Crystal record: La2BiSbO8 (C2)

La2BiSbO8 was built from LaBiO4 (C2/c) by replacing 50% of the Bi by Sb in an ordered pattern.

Method
Structure relaxed by HSE06 in the program VASP. Relaxed separately: r2SCAN (VASP) and the machine-learned potential SevenNet-0+D3(BJ).

Computing times, on virtual CPUs of a shared AMD EPYC server
Method | k-points | One run
HSE06 (VASP) | 2×2×3 | 6.1 min on 16 CPUs
r2SCAN (VASP) | 5×5×6 | 3.7 min on 12 CPUs
TM (VASP) | 5×5×6 | 4.8 min on 4 CPUs
rSCAN (VASP) | 5×5×6 | 5.2 min on 4 CPUs
SevenNet-0+D3(BJ) | n/a | under 1 s on 1 CPU
One run is the wall time to compute the 12-atom cell from scratch, at fixed geometry with those k-points, plus any analysis of its bands, orbitals and charges, which differs between methods. Semilocal runs correct the energies, forces and stresses of HSE06 (VASP) for a coarse k-mesh, and a single run's time leaves them out.

Spin-orbit coupling is left out of the properties listed below, though the crystal holds Bi and Sb. Optical values are for the mean permittivity over polarisations, from direct transitions, broadened by 0.1 eV or more, and lack excitons, local fields and phonons. They have a k-mesh of their own (8×8×8), which can leave them a few per cent off. For HSE06 they come from its own bands, often on a coarser mesh. The onset of absorption is not the band gap. In tests on known crystals, it was typically 23% too low in PBEsol and 8% too low in r2SCAN, but 9% too high with the hybrid HSE06. In tests on transparent crystals, the index at 589 nm was typically 11% too high in PBEsol and 6% too high in r2SCAN, and 3 or 4% off with the hybrid HSE06. The HSE06 k-mesh is coarse, which can put its gap about 0.1 eV off.

Structure
The crystal is monoclinic (C2). Its primitive cell in POSCAR format:
La2BiSbO8
1.0
-5.7316 -2.2554 2.8618
5.7316 -2.2554 2.8618
0 5.2005 0.0358
O La Sb Bi
8 2 1 1
Direct
0.8644 0.4461 0.6553
0.1439 0.5533 0.3339
0.5539 0.1356 0.8447
0.4467 0.8561 0.1661
0.7499 0.6935 0.2248
0.2436 0.3128 0.7918
0.3065 0.2501 0.2752
0.6872 0.7564 0.7082
0.8599 0.1401 0.25
0.1437 0.8563 0.75
0.4096 0.5904 0.25
0.5907 0.4093 0.75

Stability
At 0 K, SevenNet-0+D3(BJ) finds no imaginary vibration in a supercell of 24 atoms. Its HSE06 energy of mixing from LaBiO4 and LaSbO4 in the C2/c structure is +6 meV/atom.

Properties
Property | HSE06 | r2SCAN | SevenNet-0+D3(BJ)
Band gap (eV) | 2.97 | 1.71 | n/a
Formation energy (eV/atom) | −2.228 | −2.402 | −2.278
Volume per atom (Å³) | 14.29 | 14.41 | 14.50
Onset of strong absorption (10 per μm), in eV | 3.95 | 2.92 | n/a
Reflectance at 589 nm (%) | 11.7 | 16.8 | n/a
Refractive index at 589 nm | 2.04 | 2.39 | n/a

In HSE06 the gap is direct; the valence edge is mainly O p; the conduction edge is mainly O p and Bi s.